Relaxed structures: Sr2Pt2Cd

Films of Sr2Pt2Cd with (100) faces were cut to different thicknesses. Each has the bulk's composition, and bare surfaces. The in-plane lattice was held at the bulk's, and all atoms relaxed.

Sr2Pt2Cd (Immm), relaxed in PBEsol (VASP):
{"group": "Immm", "cell": {"a": 4.534, "b": 5.876, "c": 9.088}, "sites": [["Cd", "2a", 0, 0, 0], ["Pt", "4h", 0, 0.2288, 0.5], ["Sr", "4j", 0, 0.5, 0.2003]]}

The (100) surface of Sr2Pt2Cd (Immm), 4.5 Å film, relaxed in PBEsol (VASP):
10
Lattice="5.8764 0 0 0 9.0881 0 0 0 15.2673" pbc="T T F"
Cd 2.938 4.544 5.879
Sr 0 2.359 6.31
Sr 0 6.729 6.31
Pt 1.622 0 7.259
Pt 4.254 0 7.259
Pt 1.316 4.544 8.008
Pt 4.561 4.544 8.008
Sr 2.938 2.185 8.957
Sr 2.938 6.903 8.957
Cd 0 0 9.388

The (100) surface of Sr2Pt2Cd (Immm), 6.8 Å film, relaxed in PBEsol (VASP):
15
Lattice="5.8764 0 0 0 9.0881 0 0 0 17.5345" pbc="T T F"
Sr 0 2.531 6.363
Sr 0 6.557 6.363
Cd 2.938 4.544 6.575
Pt 1.631 0 6.656
Pt 4.246 0 6.656
Cd 0 0 8.767
Sr 2.938 1.824 8.767
Pt 1.284 4.544 8.767
Pt 4.592 4.544 8.767
Sr 2.938 7.264 8.767
Pt 1.631 0 10.879
Pt 4.246 0 10.879
Cd 2.938 4.544 10.959
Sr 0 2.531 11.172
Sr 0 6.557 11.172

The (100) surface of Sr2Pt2Cd (Immm), 9.1 Å film, relaxed in PBEsol (VASP):
20
Lattice="5.8764 0 0 0 9.0881 0 0 0 19.8018" pbc="T T F"
Sr 0 2.487 6.365
Cd 2.938 4.544 6.434
Sr 0 6.601 6.365
Pt 1.624 0 6.82
Pt 4.253 0 6.82
Pt 1.297 4.544 8.601
Pt 4.58 4.544 8.601
Sr 2.938 1.834 8.813
Sr 2.938 7.254 8.813
Cd 0 0 8.968
Cd 2.938 4.544 10.834
Sr 0 2.71 10.989
Sr 0 6.378 10.989
Pt 1.641 0 11.2
Pt 4.235 0 11.2
Pt 1.314 4.544 12.982
Pt 4.562 4.544 12.982
Cd 0 0 13.368
Sr 2.938 2.057 13.437
Sr 2.938 7.031 13.437
